Relaxed structures: PtPdSe2S2

In a sheet of PtPdSe2S2, a fraction x of the S atoms was replaced by Te. Every composition used one cell of 12 atoms with 4 of these sites, and the atoms and the in-plane lattice relaxed.

A sheet of PtPdSe2S2, relaxed in r2SCAN (VASP):
12
Lattice="5.558 -5.6968 0 5.5673 5.696 0 0 0 14.4105" pbc="T T F"
Se 4.99 -0.651 6.513
Se 3.374 2.197 6.517
Se 8.936 2.197 6.517
Se 4.994 5.045 6.513
Pt 5.603 -2.871 7.25
Pt 5.608 2.825 7.25
Pd 2.739 -0.024 7.25
Pd 8.302 -0.024 7.25
S 6.169 -5.012 7.907
S 2.151 -2.185 7.899
S 7.714 -2.186 7.899
S 6.173 0.685 7.907

A sheet of Pt2Pd2Se4TeS3, relaxed in r2SCAN (VASP):
12
Lattice="5.6238 -5.8079 0 5.5979 5.7723 0 0 0 14.4256" pbc="T T F"
Se 5.044 5.145 6.398
Se 4.997 -0.741 6.481
Se 3.439 2.229 6.492
Se 8.984 2.162 6.585
Pt 5.647 -2.964 7.198
Pd 2.761 -0.023 7.18
Pd 8.442 -0.084 7.311
Pt 5.639 2.951 7.277
S 6.252 -5.107 7.802
S 7.781 -2.275 7.825
S 2.17 -2.163 7.882
Te 6.174 0.658 8.284

A sheet of Pt2Pd2Se4TeS3, relaxed in PBE (VASP):
12
Lattice="5.6768 -5.8521 0 5.6475 5.8131 0 0 0 14.4256" pbc="T T F"
Se 5.083 5.181 6.399
Se 5.031 -0.755 6.48
Se 3.477 2.24 6.497
Se 9.074 2.17 6.584
Pt 5.702 -2.988 7.199
Pd 2.784 -0.026 7.185
Pd 8.52 -0.091 7.307
Pt 5.692 2.974 7.276
S 6.32 -5.139 7.804
S 7.843 -2.285 7.823
S 2.181 -2.177 7.881
Te 6.238 0.663 8.281

A sheet of PtPdSe2TeS, relaxed in r2SCAN (VASP):
12
Lattice="5.708 -5.9365 0 5.6205 5.8402 0 0 0 14.4533" pbc="T T F"
Se 5.067 -0.75 6.372
Se 5.024 5.138 6.372
Se 3.436 2.213 6.571
Se 9.1 2.165 6.571
Pt 5.709 -2.947 7.239
Pt 5.665 2.942 7.239
Pd 2.858 -0.07 7.253
Pd 8.522 -0.118 7.253
S 7.863 -2.291 7.824
S 2.199 -2.243 7.824
Te 6.285 -5.253 8.184
Te 6.242 0.636 8.184

A sheet of PtPdSe2TeS, relaxed in PBE (VASP):
12
Lattice="5.7648 -5.9845 0 5.668 5.8793 0 0 0 14.4533" pbc="T T F"
Se 5.106 -0.764 6.37
Se 5.057 5.168 6.37
Se 3.473 2.221 6.574
Se 9.189 2.169 6.574
Pt 5.765 -2.969 7.239
Pt 5.717 2.963 7.239
Pd 2.887 -0.076 7.254
Pd 8.603 -0.128 7.254
S 2.21 -2.255 7.824
S 7.926 -2.308 7.824
Te 6.356 -5.292 8.182
Te 6.307 0.639 8.182

A sheet of Pt2Pd2Se4Te3S, relaxed in r2SCAN (VASP):
12
Lattice="5.7835 -6.0326 0 5.7306 5.9699 0 0 0 14.481" pbc="T T F"
Se 5.078 -0.771 6.339
Se 9.318 2.16 6.547
Se 3.487 2.306 6.493
Se 5.129 5.21 6.502
Pt 5.812 -2.985 7.159
Pd 8.663 -0.119 7.208
Pd 2.92 0.042 7.29
Pt 5.687 2.989 7.33
S 7.96 -2.292 7.717
Te 6.329 0.622 8.095
Te 6.404 -5.25 8.179
Te 2.296 -2.288 8.193

A sheet of Pt2Pd2Se4Te3S, relaxed in PBE (VASP):
12
Lattice="5.8421 -6.08 0 5.7844 6.0127 0 0 0 14.481" pbc="T T F"
Se 5.12 -0.785 6.342
Se 9.42 2.165 6.55
Se 3.522 2.319 6.497
Se 5.17 5.245 6.498
Pt 5.871 -3.006 7.164
Pd 8.75 -0.125 7.209
Pd 2.953 0.042 7.291
Pt 5.738 3.012 7.324
S 8.027 -2.306 7.72
Te 6.402 0.631 8.092
Te 6.478 -5.293 8.179
Te 2.308 -2.303 8.19

A sheet of PtPdSe2Te2, relaxed in r2SCAN (VASP):
12
Lattice="5.8673 -6.1219 0 5.8745 6.1184 0 0 0 14.5087" pbc="T T F"
Se 5.182 -0.795 6.471
Se 3.639 2.291 6.474
Se 9.51 2.289 6.474
Se 5.186 5.325 6.471
Pd 2.976 0.03 7.248
Pd 8.846 0.028 7.248
Pt 5.832 -3.036 7.25
Pt 5.836 3.085 7.25
Te 6.486 -5.372 8.088
Te 2.298 -2.306 8.081
Te 8.169 -2.308 8.081
Te 6.49 0.748 8.088

A sheet of PtPdSe2Te2, relaxed in PBE (VASP):
12
Lattice="5.9258 -6.167 0 5.9326 6.1629 0 0 0 14.5087" pbc="T T F"
Se 5.226 -0.805 6.471
Se 3.682 2.302 6.476
Se 9.611 2.3 6.476
Se 5.23 5.36 6.471
Pt 5.885 -3.056 7.25
Pd 3.01 0.032 7.248
Pd 8.939 0.03 7.248
Pt 5.889 3.109 7.25
Te 6.562 -5.409 8.087
Te 2.311 -2.32 8.08
Te 8.24 -2.322 8.08
Te 6.566 0.756 8.087
